Relaxed structures: InNi4

In InNi4, the spins of the Ni atoms were started parallel, alternating in sign from one plane of Ni to the next, or absent. Indices refer to the conventional cell of the ordered crystal (Immm). On the tetragonal axes of the simpler crystal in which Ni and In aren't told apart, (010) is of the type {001} and (110) is of the type {101}. The atoms, the lattice and the sizes of the moments relaxed in each state.

InNi4 (Immm), spins ferromagnetic, relaxed in r2SCAN (VASP):
{"group": "Immm", "cell": {"a": 2.841, "b": 3.2, "c": 13.612}, "sites": [["In", "2a", 0, 0, 0], ["Ni", "4i", 0, 0, 0.2072], ["Ni", "4i", 0, 0, 0.3842]]}

InNi4 (Immm), spins ferromagnetic, relaxed in PBEsol (VASP):
{"group": "Immm", "cell": {"a": 2.762, "b": 3.258, "c": 13.508}, "sites": [["In", "2a", 0, 0, 0], ["Ni", "4i", 0, 0, 0.2061], ["Ni", "4i", 0, 0, 0.3848]]}

InNi4 (Immm), spins alternating (010) planes, relaxed in r2SCAN (VASP):
{"group": "Immm", "cell": {"a": 2.76, "b": 3.318, "c": 13.424}, "sites": [["In", "2a", 0, 0, 0], ["Ni", "4i", 0, 0, 0.2056], ["Ni", "4i", 0, 0, 0.3849]]}

InNi4 (Immm), spins alternating (010) planes, relaxed in PBEsol (VASP):
{"group": "Immm", "cell": {"a": 2.727, "b": 3.336, "c": 13.321}, "sites": [["In", "2a", 0, 0, 0], ["Ni", "4i", 0, 0, 0.2053], ["Ni", "4i", 0, 0, 0.3856]]}

InNi4 (started in Immm), spins alternating (110) planes, relaxed in r2SCAN (VASP):
{"group": "C2/m", "cell": {"a": 4.327, "b": 13.383, "c": 2.775, "beta": 129.79}, "sites": [["In", "2a", 0, 0, 0], ["Ni", "4g", 0, 0.2066, 0], ["Ni", "4g", 0, 0.3853, 0]]}

InNi4 (started in Immm), spins alternating (110) planes, relaxed in PBEsol (VASP):
{"group": "C2/m", "cell": {"a": 4.291, "b": 13.415, "c": 2.728, "beta": 129.47}, "sites": [["In", "2a", 0, 0, 0], ["Ni", "4g", 0, 0.2053, 0], ["Ni", "4g", 0, 0.385, 0]]}

InNi4 (Immm), no spin, relaxed in r2SCAN (VASP):
{"group": "Immm", "cell": {"a": 2.783, "b": 3.241, "c": 13.613}, "sites": [["In", "2a", 0, 0, 0], ["Ni", "4i", 0, 0, 0.2056], ["Ni", "4i", 0, 0, 0.384]]}

InNi4 (Immm), no spin, relaxed in PBEsol (VASP):
{"group": "Immm", "cell": {"a": 2.733, "b": 3.301, "c": 13.438}, "sites": [["In", "2a", 0, 0, 0], ["Ni", "4i", 0, 0, 0.2054], ["Ni", "4i", 0, 0, 0.385]]}
